Relaxed structures: La2TiGaO6

In La2TiGaO6 at 5 GPa, every Ga atom was replaced by Fe or Bi. Each began in the structure of La2TiGaO6, and the atoms and the lattice relaxed at 5 GPa within its symmetry.

La2TiFeO6 (P4/mmm), at 5 GPa, spin-polarized, relaxed in PBEsol:
{"group": "P4/mmm", "cell": {"a": 3.84, "c": 7.546}, "sites": [["Fe", "1a", 0, 0, 0], ["La", "2h", 0.5, 0.5, 0.2335], ["O", "2e", 0, 0.5, 0.5], ["O", "2f", 0, 0.5, 0], ["O", "2g", 0, 0, 0.2478], ["Ti", "1b", 0, 0, 0.5]]}

La2TiBiO6 (P4/mmm), at 5 GPa, relaxed in PBEsol:
{"group": "P4/mmm", "cell": {"a": 4.155, "c": 8.13}, "sites": [["Bi", "1a", 0, 0, 0], ["La", "2h", 0.5, 0.5, 0.2829], ["O", "2e", 0, 0.5, 0.5], ["O", "2f", 0, 0.5, 0], ["O", "2g", 0, 0, 0.2731], ["Ti", "1b", 0, 0, 0.5]]}
